Crystal record: Ba3NdZn4 (P4/mmm)

This crystal was built from Ba3LaAu4 (P4/mmm) by replacing Au by Zn, then replacing La by Nd.

Method
The geometry is from PBEsol (VASP, 520 eV cutoff) under symmetry constraints. Single-point runs followed with mBEEF (VASP). Values from the machine-learned potential SevenNet-0 follow a separate relaxation.

Computing times, on virtual CPUs of a shared Intel Xeon server
Method | k-points | One run
PBEsol (VASP) | 10×10×3 | 24 min on 16 CPUs
mBEEF (VASP) | 10×10×3 | 34 min on 8 CPUs
SevenNet-0 | n/a | under 1 s on 1 CPU
One run is the wall time to compute the 8-atom cell from scratch, at fixed geometry with those k-points, plus any analysis of its bands, orbitals and charges, which differs between methods.

PBEsol: Without U the 4f levels lie too near the Fermi level. mBEEF: Without U the 4f levels lie too near the Fermi level. mBEEF is a meta-GGA that was fitted to molecules, solids and adsorption together. The spins were started parallel, and another order may lie lower.

Properties
Formation energy (eV/atom): PBEsol gives −0.159, SevenNet-0 gives −0.219
Spin moment per atom (μB): PBEsol gives 0.47, mBEEF gives 0.53
Volume per atom (Å³): PBEsol gives 29.41, SevenNet-0 gives 31.88
Bulk modulus (GPa): SevenNet-0 gives 24

It has no band gap in PBEsol, and the states at the Fermi level are mainly Nd f. The hybrid HSE06 in the program VASP has no result, as it failed a test of convergence.

Stability
At 0 K, SevenNet-0 finds no imaginary vibration in a supercell of 32 atoms.

Structure
The crystal is tetragonal (P4/mmm). Its primitive cell in JSON:
{"lattice_angstrom": [[3.8786, 0.0, 0.0], [0.0, 3.8786, 0.0], [0.0, 0.0, 15.6384]], "species": ["Ba", "Ba", "Ba", "Nd", "Zn", "Zn", "Zn", "Zn"], "fractional": [[0.0, 0.0, 0.0], [0.0, 0.0, 0.2617], [0.0, 0.0, 0.7383], [0.0, 0.0, 0.5], [0.5, 0.5, 0.1286], [0.5, 0.5, 0.8714], [0.5, 0.5, 0.4028], [0.5, 0.5, 0.5972]]}